Relaxed structures: MnGeO3

In MnGeO3, one Ge atom in 8 was replaced by Ga, Sb or Bi. All runs used one cell of 40 atoms, in which the atoms and the lattice relaxed.

MnGeO3 (C2/c), spin-polarized, not the ground state, relaxed in r2SCAN:
{"group": "C2/c", "cell": {"a": 9.926, "b": 9.258, "c": 5.278, "beta": 101.94}, "sites": [["Ge", "8f", 0.2019, 0.408, 0.2816], ["Mn", "4e", 0, 0.0951, 0.25], ["Mn", "4e", 0, 0.2765, 0.75], ["O", "8f", 0.1186, 0.0923, 0.6404], ["O", "8f", 0.1188, 0.2613, 0.1215], ["O", "8f", 0.1436, 0.4374, 0.5794]]}

MnGeO3 (C2/c), spin-polarized, not the ground state, relaxed in PBEsol:
{"group": "C2/c", "cell": {"a": 9.902, "b": 9.215, "c": 5.27, "beta": 101.95}, "sites": [["Ge", "8f", 0.2014, 0.4076, 0.282], ["Mn", "4e", 0, 0.0951, 0.25], ["Mn", "4e", 0, 0.2754, 0.75], ["O", "8f", 0.1169, 0.0918, 0.6382], ["O", "8f", 0.1173, 0.2597, 0.118], ["O", "8f", 0.1423, 0.4344, 0.5826]]}

Ga substituting for Ge in MnGeO3 (C2/c), 1 in 8, spin-polarized, not the ground state, relaxed in r2SCAN:
40
Lattice="-3.8401 -4.5777 -5.1473 -3.8997 4.607 -5.1286 5.9718 4.543 -5.1941" pbc="T T T"
Mn -2.026 3.701 -14.191
O -1.267 3.748 -12.208
Ge 0.424 3.719 -11.798
Mn -2.569 2.079 -11.584
O 1.065 2.36 -10.962
O -4.122 0.587 -10.728
O 0.777 5.15 -10.75
O -6.725 0.872 -9.657
O -1.745 2.202 -9.682
O -1.824 5.409 -9.585
Ge -5.029 0.866 -9.2
Ge -0.121 5.411 -9.208
Mn 1.872 2.535 -9.034
Mn -3.097 3.715 -9.025
Ge -1.127 0.843 -8.825
O 0.587 0.841 -8.465
O 0.498 6.786 -8.384
O -4.399 2.219 -8.346
O -4.673 -0.56 -8.158
O 0.26 3.997 -8.154
O -2.051 0.563 -7.339
O 2.874 5.192 -7.299
O -2.393 -2.339 -7.102
O 2.661 2.372 -7.102
O -2.341 3.74 -7.04
Ge -0.644 3.733 -6.619
Mn 1.294 0.827 -6.462
Mn -3.543 1.992 -6.453
Ge 3.278 3.757 -6.292
Ga -1.672 -0.913 -6.227
O 5.009 3.839 -5.945
O 0.101 -0.882 -5.817
O 0.006 2.386 -5.772
O 2.398 3.977 -4.738
O -2.604 -0.606 -4.621
O -2.833 2.209 -4.519
Mn 0.827 2.54 -3.878
Ge -2.216 0.839 -3.673
O -0.509 0.85 -3.241
Mn 0.238 0.889 -1.316

Ga substituting for Ge in MnGeO3 (C2/c), 1 in 8, spin-polarized, not the ground state, relaxed in PBEsol:
40
Lattice="-3.8421 -4.5623 -5.1319 -3.8909 4.5913 -5.1212 5.9588 4.539 -5.1766" pbc="T T T"
Mn -2.028 3.697 -14.156
O -1.281 3.74 -12.19
Ge 0.425 3.71 -11.767
Mn -2.569 2.087 -11.551
O 1.061 2.35 -10.903
O -4.117 0.628 -10.726
O 0.788 5.174 -10.744
O -1.767 2.214 -9.678
O -6.734 0.852 -9.603
O -1.835 5.395 -9.595
Ge -5.021 0.867 -9.172
Ge -0.12 5.415 -9.19
Mn 1.868 2.529 -9.018
Mn -3.102 3.709 -9
Ge -1.144 0.856 -8.792
O 0.586 0.847 -8.414
O -4.377 2.228 -8.311
O 0.517 6.784 -8.336
O -4.638 -0.585 -8.151
O 0.272 3.969 -8.159
O -2.059 0.621 -7.281
O 2.855 5.188 -7.26
O -2.377 -2.302 -7.132
O 2.603 2.348 -7.095
O -2.35 3.729 -7.054
Ge -0.64 3.727 -6.612
Mn 1.284 0.837 -6.449
Mn -3.554 2 -6.429
Ge 3.255 3.728 -6.261
Ga -1.667 -0.898 -6.221
O 4.992 3.778 -5.9
O 0.124 -0.827 -5.787
O 0.018 2.384 -5.735
O 2.362 3.946 -4.696
O -2.613 -0.64 -4.603
O -2.843 2.205 -4.526
Mn 0.811 2.524 -3.863
Ge -2.217 0.827 -3.666
O -0.496 0.841 -3.259
Mn 0.246 0.879 -1.31

Sb substituting for Ge in MnGeO3 (C2/c), 1 in 8, spin-polarized, not the ground state, relaxed in r2SCAN:
40
Lattice="-3.9764 -4.6532 -5.15 -3.9153 4.5653 -5.1173 6.1877 4.631 -5.2115" pbc="T T T"
Mn -1.968 3.706 -14.203
O -1.128 3.789 -12.229
Ge 0.565 3.787 -11.802
Mn -2.352 2.098 -11.572
O 1.105 2.383 -10.975
O 0.875 5.231 -10.756
O -4.213 0.461 -10.715
O -1.704 5.513 -9.657
O -6.841 0.819 -9.589
O -1.734 2.101 -9.603
Ge -5.129 0.813 -9.201
Ge -0.014 5.509 -9.2
Mn 1.901 2.561 -9.07
Mn -3.046 3.676 -9.01
Ge -1.078 0.74 -8.761
O 0.657 0.829 -8.42
O -4.416 2.139 -8.347
O 0.651 6.826 -8.297
O 0.286 4.044 -8.19
O -4.762 -0.606 -8.146
O -2.634 -2.369 -7.304
O 3.033 5.212 -7.268
O -1.966 0.397 -7.248
O 2.687 2.402 -7.105
O -2.329 3.693 -7.027
Ge -0.619 3.744 -6.662
Mn 1.517 0.904 -6.475
Mn -3.607 1.962 -6.433
Ge 3.394 3.752 -6.263
Sb -1.556 -1.261 -6.124
O 0.506 -0.554 -5.914
O 0.067 2.358 -5.899
O 5.114 3.737 -5.939
O 2.552 3.999 -4.711
O -2.883 -0.585 -4.631
O -2.889 2.201 -4.49
Mn 0.661 2.492 -3.969
Ge -2.327 0.795 -3.661
O -0.605 0.741 -3.369
Mn 0.147 0.822 -1.341

Sb substituting for Ge in MnGeO3 (C2/c), 1 in 8, spin-polarized, not the ground state, relaxed in PBEsol:
40
Lattice="-3.9672 -4.6351 -5.1359 -3.9119 4.5477 -5.0992 6.1718 4.6069 -5.1907" pbc="T T T"
Mn -1.959 3.684 -14.158
O -1.129 3.748 -12.214
Ge 0.572 3.759 -11.775
Mn -2.353 2.098 -11.529
O 1.116 2.354 -10.921
O 0.891 5.234 -10.752
O -4.2 0.513 -10.721
O -6.848 0.806 -9.573
O -1.733 2.107 -9.58
O -1.712 5.493 -9.645
Ge -5.12 0.818 -9.184
Ge -0.005 5.498 -9.182
Mn 1.894 2.537 -9.037
Mn -3.036 3.647 -8.981
Ge -1.086 0.741 -8.711
O 0.669 0.825 -8.354
O -4.395 2.149 -8.316
O 0.662 6.817 -8.255
O -4.726 -0.626 -8.152
O 0.3 4.008 -8.188
O -2.646 -2.398 -7.291
O -1.992 0.428 -7.192
O 3.006 5.218 -7.21
O 2.659 2.381 -7.09
O -2.346 3.682 -7.034
Ge -0.62 3.737 -6.651
Mn 1.505 0.898 -6.449
Mn -3.598 1.951 -6.42
Ge 3.375 3.733 -6.225
Sb -1.564 -1.275 -6.094
O 0.057 2.354 -5.851
O 5.113 3.73 -5.903
O 0.537 -0.584 -5.846
O 2.524 3.957 -4.66
O -2.911 -0.62 -4.572
O -2.897 2.195 -4.502
Mn 0.659 2.467 -3.952
Ge -2.336 0.79 -3.642
O -0.598 0.723 -3.357
Mn 0.127 0.814 -1.348

Bi substituting for Ge in MnGeO3 (C2/c), 1 in 8, spin-polarized, not the ground state, relaxed in r2SCAN:
40
Lattice="-3.9692 -4.6465 -5.1484 -3.904 4.5814 -5.139 6.2376 4.6513 -5.2789" pbc="T T T"
Mn -1.901 3.734 -14.295
O -1.027 3.814 -12.347
Ge 0.646 3.816 -11.869
Mn -2.246 2.162 -11.65
O 1.208 2.411 -11.057
O -4.242 0.546 -10.76
O 0.934 5.264 -10.831
O -1.642 5.544 -9.779
O -1.631 2.177 -9.684
O -6.822 0.825 -9.601
Ge 0.04 5.547 -9.274
Ge -5.114 0.801 -9.201
Mn 1.932 2.566 -9.111
Mn -2.98 3.695 -9.063
Ge -1.044 0.807 -8.81
O 0.697 0.86 -8.416
O -4.404 2.184 -8.441
O 0.708 6.862 -8.369
O 0.302 4.097 -8.232
O -4.703 -0.588 -8.137
O -2.561 -2.524 -7.395
O -2.006 0.535 -7.346
O 3.093 5.267 -7.275
O 2.704 2.428 -7.128
O -2.313 3.698 -7.078
Ge -0.602 3.799 -6.704
Mn 1.558 0.921 -6.517
Mn -3.574 1.987 -6.486
Ge 3.429 3.781 -6.298
Bi -1.563 -1.225 -6.138
O 5.157 3.748 -6.004
O 0.636 -0.593 -5.936
O 0.087 2.419 -5.933
O 2.604 4.046 -4.744
O -2.98 -0.618 -4.49
O -2.889 2.186 -4.509
Mn 0.647 2.45 -4
Ge -2.366 0.787 -3.634
O -0.63 0.71 -3.41
Mn 0.143 0.797 -1.373

Bi substituting for Ge in MnGeO3 (C2/c), 1 in 8, spin-polarized, not the ground state, relaxed in PBEsol:
40
Lattice="-3.9486 -4.6239 -5.1581 -3.9085 4.5664 -5.1362 6.1754 4.6087 -5.2478" pbc="T T T"
Mn -1.93 3.705 -14.276
O -1.076 3.759 -12.343
Ge 0.608 3.772 -11.857
Mn -2.309 2.139 -11.632
O 1.206 2.377 -11.017
O -3.312 3.903 -11.03
O -4.224 0.59 -10.791
O 0.904 5.254 -10.842
O -1.692 5.48 -9.757
O -1.655 2.17 -9.7
O -6.823 0.82 -9.622
Ge 0.01 5.511 -9.264
Ge -5.1 0.805 -9.211
Mn 1.889 2.523 -9.086
Mn -2.977 3.663 -9.058
Ge -1.076 0.799 -8.797
O 0.68 0.853 -8.398
O -4.388 2.195 -8.429
O 0.683 6.833 -8.345
O -4.666 -0.614 -8.173
O 0.297 4.04 -8.232
O -2.562 -2.547 -7.409
O -2.042 0.575 -7.315
O 3.026 5.275 -7.208
O 2.65 2.401 -7.131
O -2.343 3.685 -7.091
Ge -0.618 3.78 -6.693
Mn 1.508 0.897 -6.503
Mn -3.582 1.984 -6.486
Ge 3.373 3.752 -6.267
Bi -1.601 -1.211 -6.114
O 5.12 3.739 -5.966
O 0.063 2.402 -5.881
O 2.532 3.979 -4.695
O -2.9 2.195 -4.536
O -3.009 -0.625 -4.431
Mn 0.655 2.422 -3.987
Ge -2.375 0.808 -3.617
O -0.624 0.714 -3.4
Mn 0.136 0.787 -1.385
